Relaxed structures: KTlTe2

In KTlTe2, a fraction x of the Tl atoms was replaced by Al. Every composition used one cell of 8 atoms with 2 of these sites, and the atoms and the lattice relaxed.

KTlTe2 (I4/mcm), relaxed in HSE06 (our DFT code):
{"group": "I4/mcm", "cell": {"a": 8.758, "c": 7.496}, "sites": [["K", "4a", 0, 0, 0.25], ["Te", "8h", 0.177, 0.323, 0.5], ["Tl", "4b", 0, 0.5, 0.25]]}

KTlTe2 (I4/mcm), relaxed in PBEsol+D3(BJ) (GPAW):
{"group": "I4/mcm", "cell": {"a": 8.3, "c": 7.108}, "sites": [["K", "4a", 0, 0, 0.25], ["Te", "8h", 0.1924, 0.3076, 0.5], ["Tl", "4b", 0, 0.5, 0.25]]}

KTlTe2 (I4/mcm), relaxed in r2SCAN+D3(BJ) (VASP):
{"group": "I4/mcm", "cell": {"a": 8.61, "c": 7.427}, "sites": [["K", "4a", 0, 0, 0.25], ["Te", "8h", 0.1828, 0.3172, 0.5], ["Tl", "4b", 0, 0.5, 0.25]]}

KTlTe2 (I4/mcm), relaxed in LDA (CP2K):
{"group": "I4/mcm", "cell": {"a": 8.423, "c": 7.278}, "sites": [["K", "4a", 0, 0, 0.25], ["Te", "8h", 0.1885, 0.3115, 0.5], ["Tl", "4b", 0, 0.5, 0.25]]}

K2AlTlTe4 (I-42m), relaxed in PBEsol (our DFT code):
{"group": "I-42m", "cell": {"a": 8.526, "c": 7.168}, "sites": [["Al", "2b", 0, 0, 0.5], ["K", "4c", 0, 0.5, 0], ["Te", "8i", 0.1749, 0.1749, 0.2729], ["Tl", "2a", 0, 0, 0]]}

K2AlTlTe4 (I-42m), relaxed in PBEsol+D3(BJ) (GPAW):
{"group": "I-42m", "cell": {"a": 8.261, "c": 7.007}, "sites": [["Al", "2b", 0, 0, 0.5], ["K", "4c", 0, 0.5, 0], ["Te", "8i", 0.181, 0.181, 0.2714], ["Tl", "2a", 0, 0, 0]]}

K2AlTlTe4 (I-42m), relaxed in BEEF-vdW (VASP):
{"group": "I-42m", "cell": {"a": 8.833, "c": 7.414}, "sites": [["Al", "2b", 0, 0, 0.5], ["K", "4c", 0, 0.5, 0], ["Te", "8i", 0.1701, 0.1701, 0.2766], ["Tl", "2a", 0, 0, 0]]}

K2AlTlTe4 (I-42m), relaxed in r2SCAN+D3(BJ) (VASP):
{"group": "I-42m", "cell": {"a": 8.577, "c": 7.226}, "sites": [["Al", "2b", 0, 0, 0.5], ["K", "4c", 0, 0.5, 0], ["Te", "8i", 0.1727, 0.1727, 0.2735], ["Tl", "2a", 0, 0, 0]]}

K2AlTlTe4 (I-42m), relaxed in HISS (our DFT code):
{"group": "I-42m", "cell": {"a": 8.69, "c": 7.237}, "sites": [["Al", "2b", 0, 0, 0.5], ["K", "4c", 0, 0.5, 0], ["Te", "8i", 0.1679, 0.1679, 0.2713], ["Tl", "2a", 0, 0, 0]]}

K2AlTlTe4 (I-42m), relaxed in LDA (CP2K):
{"group": "I-42m", "cell": {"a": 8.395, "c": 7.108}, "sites": [["Al", "2b", 0, 0, 0.5], ["K", "4c", 0, 0.5, 0], ["Te", "8i", 0.1771, 0.1771, 0.2738], ["Tl", "2a", 0, 0, 0]]}

KAlTe2 (I4/mcm), relaxed in HSE06 (our DFT code):
{"group": "I4/mcm", "cell": {"a": 8.688, "c": 6.965}, "sites": [["Al", "4b", 0, 0.5, 0.25], ["K", "4a", 0, 0, 0.25], ["Te", "8h", 0.1621, 0.3379, 0]]}

KAlTe2 (I4/mcm), relaxed in BEEF-vdW (VASP):
{"group": "I4/mcm", "cell": {"a": 8.799, "c": 7.057}, "sites": [["Al", "4b", 0, 0.5, 0.25], ["K", "4a", 0, 0, 0.25], ["Te", "8h", 0.1622, 0.3378, 0]]}

KAlTe2 (I4/mcm), relaxed in r2SCAN+D3(BJ) (VASP):
{"group": "I4/mcm", "cell": {"a": 8.556, "c": 6.917}, "sites": [["Al", "4b", 0, 0.5, 0.25], ["K", "4a", 0, 0, 0.25], ["Te", "8h", 0.1652, 0.3348, 0]]}

KAlTe2 (I4/mcm), relaxed in HISS (our DFT code):
{"group": "I4/mcm", "cell": {"a": 8.661, "c": 6.947}, "sites": [["Al", "4b", 0, 0.5, 0.25], ["K", "4a", 0, 0, 0.25], ["Te", "8h", 0.1616, 0.3384, 0]]}

KAlTe2 (I4/mcm), relaxed in LDA (CP2K):
{"group": "I4/mcm", "cell": {"a": 8.374, "c": 6.831}, "sites": [["Al", "4b", 0, 0.5, 0.25], ["K", "4a", 0, 0, 0.25], ["Te", "8h", 0.1689, 0.3311, 0]]}
